Relaxed structures: In5Al3P8

In In5Al3P8, one P atom in 16 (site 1 of 8) was replaced by N, Ge or As. All runs used one cell of 32 atoms, in which the atoms and the lattice relaxed.

In5Al3P8 (Cm), relaxed in r2SCAN:
{"group": "Cm", "cell": {"a": 27.556, "b": 4.045, "c": 7.019, "beta": 104.75}, "sites": [["Al", "2a", 0.0001, 0, 0.3387], ["Al", "2a", 0.1244, 0, 0.7875], ["Al", "2a", 0.3759, 0.5, 0.5404], ["In", "2a", 0.1217, 0.5, 0.2911], ["In", "2a", 0.2475, 0.5, 0.0813], ["In", "2a", 0.2516, 0, 0.5837], ["In", "2a", 0.3779, 0, 0.049], ["In", "2a", 0.4996, 0, 0.8266], ["P", "2a", 0.0258, 0.5, 0.2056], ["P", "2a", 0.0349, 0, 0.6859], ["P", "2a", 0.1514, 0.5, 0.972], ["P", "2a", 0.1558, 0, 0.502], ["P", "2a", 0.2826, 0, 0.952], ["P", "2a", 0.2864, 0.5, 0.4491], ["P", "2a", 0.4036, 0, 0.7219], ["P", "2a", 0.4108, 0.5, 0.2632]]}

In5Al3P8 (Cm), relaxed in PBEsol:
{"group": "Cm", "cell": {"a": 27.439, "b": 4.033, "c": 6.99, "beta": 104.76}, "sites": [["Al", "2a", 0.1241, 0, 0.7889], ["Al", "2a", 0.3754, 0.5, 0.5392], ["Al", "2a", 0.4998, 0.5, 0.3377], ["In", "2a", 0.0004, 0.5, 0.8269], ["In", "2a", 0.1221, 0.5, 0.2933], ["In", "2a", 0.2485, 0.5, 0.0804], ["In", "2a", 0.2526, 0, 0.5862], ["In", "2a", 0.3783, 0, 0.0481], ["P", "2a", 0.0893, 0, 0.4411], ["P", "2a", 0.0965, 0.5, 0.9153], ["P", "2a", 0.2138, 0, 0.8765], ["P", "2a", 0.2174, 0.5, 0.3868], ["P", "2a", 0.3442, 0.5, 0.1901], ["P", "2a", 0.3486, 0, 0.6702], ["P", "2a", 0.4651, 0.5, 0.6165], ["P", "2a", 0.4742, 0, 0.1529]]}

In5Al3P8 (Cm), relaxed in r2SCAN+D3(BJ):
{"group": "Cm", "cell": {"a": 27.442, "b": 4.027, "c": 6.987, "beta": 104.75}, "sites": [["Al", "2a", 0.0001, 0, 0.3386], ["Al", "2a", 0.1245, 0, 0.7877], ["Al", "2a", 0.3759, 0.5, 0.5406], ["In", "2a", 0.1217, 0.5, 0.291], ["In", "2a", 0.2474, 0.5, 0.0813], ["In", "2a", 0.2515, 0, 0.5835], ["In", "2a", 0.3779, 0, 0.0491], ["In", "2a", 0.4996, 0, 0.8265], ["P", "2a", 0.0258, 0.5, 0.2054], ["P", "2a", 0.035, 0, 0.6859], ["P", "2a", 0.1513, 0.5, 0.972], ["P", "2a", 0.1558, 0, 0.502], ["P", "2a", 0.2827, 0, 0.952], ["P", "2a", 0.2865, 0.5, 0.449], ["P", "2a", 0.4035, 0, 0.722], ["P", "2a", 0.4108, 0.5, 0.2634]]}

N substituting for P (site 1 of 8) in In5Al3P8 (Cm), 1 in 16, relaxed in r2SCAN:
32
Lattice="-1.7656 4.0068 6.7272 1.7651 4.0075 -6.7277 -13.6206 -2.0026 -0.0159" pbc="T T T"
P -1.194 4.054 -5.008
Al 1.129 4.026 -4.472
P -4.853 3.993 -3.726
P -8.446 2.002 -3.307
Al -2.58 4.015 -3.097
In -5.99 2.003 -2.576
P -12.159 1.987 -2.143
P -2.224 2.004 -1.855
P -2.126 6.014 -1.874
Al -9.897 1.998 -1.451
In -13.313 4.016 -1.171
In 0.236 1.994 -1.139
N -5.866 2.006 -0.346
P -5.844 6.007 -0.317
P -9.373 0.03 -0.202
P -9.394 3.979 -0.205
In -3.721 2.01 0.25
In -3.408 6.006 0.323
In -6.882 0.188 0.458
In -6.899 3.817 0.453
P -13.244 -0.005 1.384
P -13.282 4.014 1.382
P -2.938 3.962 1.731
In -10.749 -0.01 1.953
In -10.78 4.018 1.954
Al -0.608 3.988 2.274
P -6.618 4.023 2.995
P -10.238 2.006 3.368
Al -4.346 4.002 3.628
In -7.764 2.006 3.928
P -13.868 2.021 4.609
Al -11.579 2.009 5.298

N substituting for P (site 1 of 8) in In5Al3P8 (Cm), 1 in 16, relaxed in PBEsol:
32
Lattice="-1.7633 3.9951 6.7039 1.7635 3.9959 -6.7043 -13.5583 -1.9981 -0.0033" pbc="T T T"
P -1.188 4.047 -5.001
Al 1.133 4.017 -4.465
P -4.832 3.977 -3.707
P -8.406 1.995 -3.288
Al -2.561 4.004 -3.081
In -5.963 1.996 -2.556
P -12.119 1.976 -2.122
P -2.114 5.998 -1.857
P -2.218 1.997 -1.839
Al -9.857 1.991 -1.436
In -13.249 4.005 -1.158
In 0.229 1.986 -1.135
N -5.844 2.001 -0.34
P -5.821 5.987 -0.305
P -9.324 0.032 -0.187
P -9.352 3.963 -0.189
In -3.715 2.004 0.248
In -3.393 5.987 0.326
In -6.847 0.192 0.46
In -6.868 3.801 0.454
P -13.167 -0.007 1.388
P -13.214 4.001 1.383
P -2.925 3.945 1.717
In -10.694 -0.012 1.959
In -10.731 4.005 1.961
Al -0.597 3.975 2.263
P -6.596 4.015 2.988
P -10.189 2 3.363
Al -4.326 3.99 3.618
In -7.726 2.001 3.923
P -13.812 2.017 4.612
Al -11.523 2.003 5.296

N substituting for P (site 1 of 8) in In5Al3P8 (Cm), 1 in 16, relaxed in r2SCAN+D3(BJ):
32
Lattice="-1.7656 3.9929 6.7052 1.7685 3.9866 -6.7007 -13.5762 -1.9998 -0.0018" pbc="T T T"
P -1.18 4.034 -4.983
Al 1.136 4.008 -4.455
P -4.832 3.968 -3.705
P -8.417 1.986 -3.282
Al -2.565 3.994 -3.08
In -5.969 1.989 -2.557
P -12.117 1.97 -2.12
P -2.11 5.986 -1.859
P -2.214 1.992 -1.84
Al -9.861 1.986 -1.433
In 0.237 1.985 -1.132
In -13.262 3.992 -1.148
N -5.846 1.995 -0.337
P -5.825 5.977 -0.303
P -9.341 0.025 -0.192
P -9.364 3.957 -0.191
In -3.71 2 0.254
In -3.394 5.979 0.33
In -6.861 0.186 0.462
In -6.878 3.797 0.459
P -13.196 -0.01 1.395
P -13.236 3.991 1.396
P -2.926 3.942 1.732
In -10.715 -0.015 1.955
In -10.745 4 1.959
Al -0.602 3.97 2.267
P -6.6 4.008 2.991
P -10.212 1.995 3.368
Al -4.334 3.988 3.62
In -7.745 1.997 3.921
P -13.826 2.011 4.608
Al -11.545 2 5.294

Ge substituting for P (site 1 of 8) in In5Al3P8 (Cm), 1 in 16, spin-polarized, relaxed in r2SCAN:
32
Lattice="-1.7881 4.0291 6.7798 1.7903 4.0461 -6.7893 -13.8876 -2.0226 -0.0355" pbc="T T T"
P -1.12 4.031 -4.988
Al -12.686 2.011 -4.517
P -4.935 4.035 -3.767
P -8.691 2.024 -3.427
Al -2.611 4.034 -3.133
In -6.2 2.03 -2.876
P -12.337 2.023 -2.164
P -2.141 2.023 -1.895
P -2.183 6.06 -1.898
Al -10.051 2.019 -1.473
In -13.57 -0.001 -1.228
In 0.291 6.056 -1.19
Ge -5.881 2.007 -0.321
P -5.945 6.058 -0.342
P -9.671 -0.013 -0.214
P -9.659 4.049 -0.22
In -3.409 2.013 0.345
In -3.475 6.057 0.327
In -7.229 -0.014 0.53
In -7.217 4.052 0.518
P -13.53 4.025 1.348
P -13.549 -0.005 1.352
P -2.92 4.048 1.79
In -11.065 0.002 1.945
In -11.047 4.024 1.94
Al -14.489 2.019 2.26
P -6.727 4.038 3.019
P -10.45 2.012 3.381
Al -4.401 4.039 3.653
In -7.943 2.012 3.937
P -14.139 2 4.61
Al -11.859 2.008 5.302

Ge substituting for P (site 1 of 8) in In5Al3P8 (Cm), 1 in 16, spin-polarized, relaxed in PBEsol:
32
Lattice="-1.782 4.0224 6.754 1.7826 4.0258 -6.7559 -13.8331 -2.0131 -0.0372" pbc="T T T"
P -1.115 4.009 -4.964
Al -12.63 2.002 -4.497
P -4.923 4.018 -3.751
P -8.656 2.014 -3.413
Al -2.606 4.018 -3.115
In -6.179 2.016 -2.861
P -12.287 2.02 -2.149
P -2.132 2.013 -1.882
P -2.178 6.037 -1.882
Al -10.006 2.014 -1.458
In -13.515 0.001 -1.23
In 0.286 6.034 -1.184
Ge -5.851 2.006 -0.313
P -5.924 6.039 -0.334
P -9.637 -0.013 -0.206
P -9.621 4.036 -0.206
In -3.385 2.008 0.35
In -3.466 6.039 0.331
In -7.206 -0.014 0.52
In -7.191 4.038 0.52
P -13.497 0.002 1.337
P -13.475 4.018 1.338
P -2.911 4.039 1.785
In -11.027 0.007 1.94
In -11.007 4.014 1.938
Al -14.428 2.02 2.249
P -6.707 4.03 3.007
P -10.407 2.009 3.367
Al -4.39 4.03 3.642
In -7.911 2.01 3.92
P -14.085 2 4.595
Al -11.81 2.007 5.285

Ge substituting for P (site 1 of 8) in In5Al3P8 (Cm), 1 in 16, spin-polarized, relaxed in r2SCAN+D3(BJ):
32
Lattice="-1.7797 4.0103 6.7477 1.7821 4.0269 -6.757 -13.8311 -2.0133 -0.0376" pbc="T T T"
P -1.114 4.011 -4.963
Al -12.633 2.001 -4.498
P -4.913 4.015 -3.75
P -8.655 2.014 -3.412
Al -2.602 4.015 -3.118
In -6.177 2.02 -2.863
P -12.285 2.014 -2.155
P -2.132 2.013 -1.886
P -2.176 6.031 -1.889
Al -10.009 2.01 -1.466
In -13.515 -0.001 -1.226
In 0.288 6.028 -1.186
Ge -5.854 1.997 -0.318
P -5.92 6.03 -0.34
P -9.634 -0.012 -0.214
P -9.62 4.029 -0.22
In -3.391 2.003 0.344
In -3.462 6.028 0.325
In -7.203 -0.013 0.525
In -7.19 4.032 0.513
P -13.494 -0.006 1.341
P -13.474 4.006 1.338
P -2.907 4.03 1.783
In -11.022 0.002 1.934
In -11.003 4.004 1.929
Al -14.428 2.009 2.246
P -6.698 4.019 3.003
P -10.406 2.003 3.364
Al -4.384 4.02 3.636
In -7.909 2.002 3.917
P -14.079 1.99 4.586
Al -11.809 1.998 5.276

As substituting for P (site 1 of 8) in In5Al3P8 (Cm), 1 in 16, relaxed in r2SCAN:
32
Lattice="-1.7941 4.0535 6.8003 1.7941 4.0536 -6.8003 -13.8086 -2.0268 -0.0074" pbc="T T T"
P -1.13 4.043 -5.001
Al -12.612 2.022 -4.499
P -4.91 4.057 -3.749
P -8.624 2.027 -3.402
Al -2.603 4.053 -3.127
In -6.123 2.027 -2.879
P -12.272 2.03 -2.14
P -2.148 2.027 -1.898
P -2.168 6.08 -1.893
Al -9.984 2.028 -1.449
In 0.313 2.028 -1.184
In 0.298 6.079 -1.181
As -5.902 2.026 -0.326
P -5.918 6.081 -0.332
P -9.595 -0.005 -0.196
P -9.59 4.059 -0.195
In -3.39 2.026 0.349
In -3.463 6.081 0.332
In -7.148 -0.034 0.563
In -7.144 4.087 0.564
P -13.473 0.001 1.388
P -13.464 4.052 1.389
P -2.928 4.064 1.797
In -10.983 0.002 1.973
In -10.976 4.051 1.973
Al -14.412 2.031 2.298
P -6.704 4.05 3.053
P -10.412 2.026 3.408
Al -4.397 4.054 3.674
In -7.913 2.026 3.965
P -14.076 2.023 4.656
Al -11.793 2.026 5.347

As substituting for P (site 1 of 8) in In5Al3P8 (Cm), 1 in 16, relaxed in PBEsol:
32
Lattice="-1.7875 4.0416 6.7728 1.7875 4.0417 -6.7728 -13.7506 -2.0209 -0.0053" pbc="T T T"
P -1.124 4.029 -4.984
Al -12.552 2.016 -4.481
P -4.894 4.046 -3.734
P -8.586 2.022 -3.389
Al -2.593 4.041 -3.113
In -6.097 2.021 -2.87
P -12.22 2.025 -2.126
P -2.139 2.021 -1.887
P -2.16 6.062 -1.882
Al -9.936 2.022 -1.434
In 0.313 2.023 -1.185
In 0.296 6.061 -1.18
As -5.876 2.019 -0.323
P -5.894 6.064 -0.331
P -9.556 -0.006 -0.186
P -9.55 4.047 -0.186
In -3.449 6.064 0.331
In -3.371 2.02 0.351
In -7.121 -0.035 0.561
In -7.115 4.077 0.562
P -13.416 0.001 1.377
P -13.405 4.04 1.377
P -2.916 4.054 1.786
In -10.941 0.002 1.969
In -10.932 4.039 1.969
Al -14.346 2.026 2.287
P -6.682 4.038 3.04
P -10.368 2.02 3.393
Al -4.38 4.042 3.661
In -7.882 2.02 3.948
P -14.019 2.016 4.642
Al -11.741 2.019 5.333

As substituting for P (site 1 of 8) in In5Al3P8 (Cm), 1 in 16, relaxed in r2SCAN+D3(BJ):
32
Lattice="-1.7861 4.035 6.7693 1.7861 4.035 -6.7693 -13.751 -2.0175 -0.0083" pbc="T T T"
P -1.124 4.024 -4.977
Al -12.559 2.013 -4.48
P -4.888 4.039 -3.732
P -8.588 2.018 -3.387
Al -2.592 4.034 -3.112
In -6.098 2.018 -2.868
P -12.219 2.021 -2.131
P -2.139 2.018 -1.889
P -2.159 6.052 -1.884
Al -9.942 2.019 -1.441
In 0.311 2.019 -1.18
In 0.296 6.051 -1.177
As -5.876 2.016 -0.324
P -5.892 6.054 -0.331
P -9.556 -0.005 -0.195
P -9.551 4.04 -0.195
In -3.374 2.016 0.348
In -3.449 6.054 0.33
In -7.121 -0.034 0.56
In -7.116 4.069 0.561
P -13.417 0.001 1.379
P -13.408 4.034 1.38
P -2.915 4.046 1.79
In -10.939 0.002 1.963
In -10.932 4.032 1.962
Al -14.35 2.022 2.285
P -6.674 4.032 3.038
P -10.368 2.017 3.392
Al -4.378 4.036 3.658
In -7.881 2.017 3.945
P -14.016 2.013 4.634
Al -11.743 2.016 5.323
